Relaxed structures: MgLa2Cu2

One point defect at a time was put into MgLa2Cu2: Cu-on-Mg antisite; Cu vacancy. The perfect cell has 30 atoms. Its lattice was held, and the atoms relaxed.

MgLa2Cu2 (P4/mbm), relaxed in r2SCAN (VASP):
{"group": "P4/mbm", "cell": {"a": 7.974, "c": 3.872}, "sites": [["Cu", "4h", 0.1198, 0.3802, 0.5], ["La", "4g", 0.1704, 0.6704, 0], ["Mg", "2b", 0, 0, 0.5]]}

MgLa2Cu2 (P4/mbm), relaxed in PBEsol (VASP):
{"group": "P4/mbm", "cell": {"a": 7.787, "c": 3.89}, "sites": [["Cu", "4h", 0.1207, 0.3793, 0.5], ["La", "4g", 0.1708, 0.6708, 0], ["Mg", "2b", 0, 0, 0.5]]}

A neutral Cu-on-Mg antisite in MgLa2Cu2 (P4/mbm), 30-atom cell, relaxed in r2SCAN (VASP):
{"group": "P4/m", "cell": {"a": 7.974, "c": 11.616}, "sites": [["Cu", "1a", 0, 0, 0], ["Cu", "4j", 0.1256, 0.3948, 0], ["Cu", "8l", 0.1192, 0.385, 0.3307], ["La", "4k", 0.1752, 0.6717, 0.5], ["La", "8l", 0.1633, 0.6889, 0.1633], ["Mg", "1c", 0.5, 0.5, 0], ["Mg", "2g", 0, 0, 0.3463], ["Mg", "2h", 0.5, 0.5, 0.3222]]}

A neutral Cu-on-Mg antisite in MgLa2Cu2 (P4/mbm), 30-atom cell, relaxed in PBEsol (VASP):
{"group": "P4/m", "cell": {"a": 7.787, "c": 11.669}, "sites": [["Cu", "1a", 0, 0, 0], ["Cu", "4j", 0.1254, 0.3903, 0], ["Cu", "8l", 0.12, 0.3828, 0.331], ["La", "4k", 0.1749, 0.6713, 0.5], ["La", "8l", 0.1634, 0.6874, 0.1629], ["Mg", "1c", 0.5, 0.5, 0], ["Mg", "2g", 0, 0, 0.3445], ["Mg", "2h", 0.5, 0.5, 0.3234]]}

A neutral Cu vacancy in MgLa2Cu2 (P4/mbm), 30-atom cell, relaxed in r2SCAN (VASP) (doubtful: the result may have an error that comes from the set-up or the analysis):
{"group": "Amm2", "cell": {"a": 11.616, "b": 11.277, "c": 11.277}, "sites": [["Cu", "2a", 0, 0, 0.1251], ["Cu", "4c", 0.3336, 0, 0.1188], ["Cu", "4c", 0.335, 0, 0.881], ["Cu", "4d", 0, 0.1201, 0.5042], ["Cu", "8f", 0.3309, 0.1194, 0.5015], ["La", "2b", 0.5, 0, 0.3319], ["La", "2b", 0.5, 0, 0.672], ["La", "4c", 0.1674, 0, 0.6729], ["La", "4c", 0.1676, 0, 0.3293], ["La", "4e", 0.5, 0.1726, 0.0004], ["La", "8f", 0.1674, 0.1713, 0.9979], ["Mg", "4d", 0, 0.2407, 0.2418], ["Mg", "8f", 0.3322, 0.2499, 0.2494]]}

A neutral Cu vacancy in MgLa2Cu2 (P4/mbm), 30-atom cell, relaxed in PBEsol (VASP) (doubtful: the result may have an error that comes from the set-up or the analysis):
{"group": "Amm2", "cell": {"a": 11.669, "b": 11.013, "c": 11.013}, "sites": [["Cu", "2a", 0, 0, 0.124], ["Cu", "4c", 0.3336, 0, 0.1202], ["Cu", "4c", 0.334, 0, 0.8796], ["Cu", "4d", 0, 0.1212, 0.5033], ["Cu", "8f", 0.3307, 0.1205, 0.5014], ["La", "2b", 0.5, 0, 0.3316], ["La", "2b", 0.5, 0, 0.6718], ["La", "4c", 0.1669, 0, 0.6732], ["La", "4c", 0.1672, 0, 0.329], ["La", "4e", 0.5, 0.1725, 0.0005], ["La", "8f", 0.1671, 0.1707, 0.998], ["Mg", "4d", 0, 0.2416, 0.2432], ["Mg", "8f", 0.3324, 0.2499, 0.2494]]}
